Monoclinic Li2CoGeO4 from first principles

Li2CoGeO4 was derived from Li2CoTiO4 (P2/m; itself made from LiCoO2 by substitution) by replacing Ti by Ge.

Structure relaxed by PBEsol in the program Quantum ESPRESSO. Also run on that structure: r2SCAN (VASP). Relaxed separately: the machine-learned potential SevenNet-0.

Computing times, on virtual CPUs of a shared server
Method | k-points | One run
PBEsol (Quantum ESPRESSO) | 8×12×7 | 2.8 min on 8 CPUs
r2SCAN (VASP) | 8×12×7 | not given
SevenNet-0 | n/a | under 1 s on 1 CPU
One run is the wall time to compute the 8-atom cell from scratch, at fixed geometry with those k-points, plus any analysis of its bands, orbitals and charges, which differs between methods.

The density of states is a broadened average over interpolated bands, and can be 20% or more from the value at the Fermi level itself. The spins were started parallel, and another order may lie lower.

The crystal is monoclinic (P2/m). Its primitive cell in POSCAR format:
Li2CoGeO4
1.0
5.1894 0 -0.0285
0 2.8581 0
-1.7602 0 4.7605
Li O Ge Co
2 4 1 1
Direct
0 0 0
0.5 0.5 0
0.274 0 0.7185
0.726 0 0.2815
0.7285 0.5 0.7305
0.2715 0.5 0.2695
0.5 0 0.5
0 0.5 0.5

Band gap (eV): PBEsol gives 0.00, r2SCAN gives 1.08
Formation energy (eV/atom): PBEsol gives −1.659
Spin moment per atom (μB): PBEsol gives 0.38, r2SCAN gives 0.38
Volume per atom (Å³): PBEsol gives 8.81, SevenNet-0 gives 9.22
Bulk modulus (GPa): SevenNet-0 gives 110
Density of states at E_F (states/eV per atom): PBEsol gives 0.36

It has no band gap in PBEsol, and the states at the Fermi level are mainly Co d.

At 0 K, SevenNet-0 finds it unstable, with imaginary vibration at the zone centre (down to 61i cm⁻¹).